Triclinic C18H10F2N2S4 from first principles

C18H10F2N2S4 was derived from C18H10F2N2O4 (P-1) by replacing O by S.

Method
r2SCAN+D3(BJ): meta-GGA DFT (our DFT code), gave the structure

Computing times, on virtual CPUs of a shared AMD EPYC server
Method | k-points | One run
r2SCAN+D3(BJ) (our DFT code) | 9×4×3 | 3.2 min on 2 CPUs
r2SCAN+D3(BJ) (VASP) | 9×4×3 | not given
r2SCAN (our DFT code) | 9×4×3 | 73 s on 2 CPUs
r2SCAN-L (VASP) | 9×4×3 | not given
HSE06+D3(BJ) (VASP) | 10×4×4 | not given
One run is the wall time to compute the 36-atom cell from scratch, at fixed geometry with those k-points, plus any analysis of its bands, orbitals and charges, which differs between methods. HSE06+D3(BJ) (VASP) takes its exact exchange from every second k-point along each axis.

An atom moved by 1.0 Å as the cell relaxed, so its bonds may not be those that it was built with. The cell's proportions changed by 32% as it relaxed. The formation energy's elemental references include diamond-cubic C and the S8 molecule. A review of the runs doubts the band gap from HSE06+D3(BJ) (VASP), as the k-mesh, or the interpolation on it, may be too coarse.

Structure
data_C18H10F2N2S4
_symmetry_space_group_name_H-M 'P-1'
_symmetry_Int_Tables_number 2
_cell_length_a 4.264
_cell_length_b 7.734
_cell_length_c 12.605
_cell_angle_alpha 91.96
_cell_angle_beta 99.49
_cell_angle_gamma 101.91
loop_
_atom_site_label
_atom_site_fract_x
_atom_site_fract_y
_atom_site_fract_z
H1 0.1747 0.8402 0.0774
H2 0.6779 0.0548 0.0953
H3 0.0139 0.1924 0.2687
H4 0.4933 0.436 0.2695
H5 0.1867 0.3675 0.8328
C1 0.7778 0.0943 0.4554
C2 0.0356 0.8444 0.4434
C3 0.2025 0.0606 0.6012
C4 0.4222 0.4386 0.0977
C5 0.7675 0.6407 0.0013
C6 0.0329 0.7793 0.0011
C7 0.8868 0.1617 0.0959
C8 0.0741 0.2393 0.1933
C9 0.3417 0.3767 0.1943
N1 0.6835 0.5754 0.0953
S1 0.1497 0.6817 0.369
S2 0.5027 0.1462 0.7115
F1 0.5632 0.1868 0.4114

Properties
Property | r2SCAN+D3(BJ)
Formation energy (eV/atom) | −0.106
Volume per atom (Å³) | 11.12

It has no band gap in r2SCAN+D3(BJ). It has none in HSE06+D3(BJ) either.